Orthorhombic MnFe2Co from first principles

The starting structure is that of Fe (Im-3m), with 1/4 of the Fe replaced by Mn and 1/4 of the Fe replaced by Co in one ordered arrangement.

Method
We optimised the atoms and lattice with plane-wave PBEsol in GPAW, keeping the symmetry. For comparison we relaxed it with the machine-learned potential PET-OMat-S.

Computing times, on virtual CPUs of a shared Intel Xeon server
Method | k-points | One run
PBEsol (GPAW) | 15×15×4 | 4 min on 8 CPUs
PET-OMat-S | n/a | under 1 s on 1 CPU
One run is the wall time to compute the 4-atom cell from scratch, at fixed geometry with those k-points, plus any analysis of its bands, orbitals and charges, which differs between methods.

The formation energy's elemental references include antiferromagnetic fcc Mn. The Fermi velocity is from interpolated bands, which at times puts it 10 to 20% too low. The density of states is a broadened average over interpolated bands, and can be 20% or more from the value at the Fermi level itself. Bulk MnFe2Co was computed with parallel spins. At its relaxed geometry under PBEsol, the lower of two antiparallel starts ends about 60 meV per magnetic atom higher, and no other order was tried.

Structure
Orthorhombic, Cmmm (No. 65), with a = 2.767 Å, b = 3.962 Å, c = 7.946 Å
Mn 2c (0, 1/2, 1/2)
Fe 4k (0, 0, 0.251)
Co 2b (0, 1/2, 0)

Properties
Property | PBEsol | PET-OMat-S
Formation energy (eV/atom) | 0.067 | 0.039
Spin moment per atom (μB) | 1.77 | n/a
Volume per atom (Å³) | 10.89 | 11.28
Bulk modulus (GPa) | n/a | 162
Density of states at E_F (states/eV per atom) | 1.33 | n/a
Mean Fermi velocity (10⁵ m/s) | 2.4 | n/a

It has no band gap in PBEsol, and the states at the Fermi level are mainly Mn d, Fe d and Co d.

Stability
At 0 K, PET-OMat-S finds no imaginary vibration in a supercell of 64 atoms. In PBEsol it is unstable against its elements.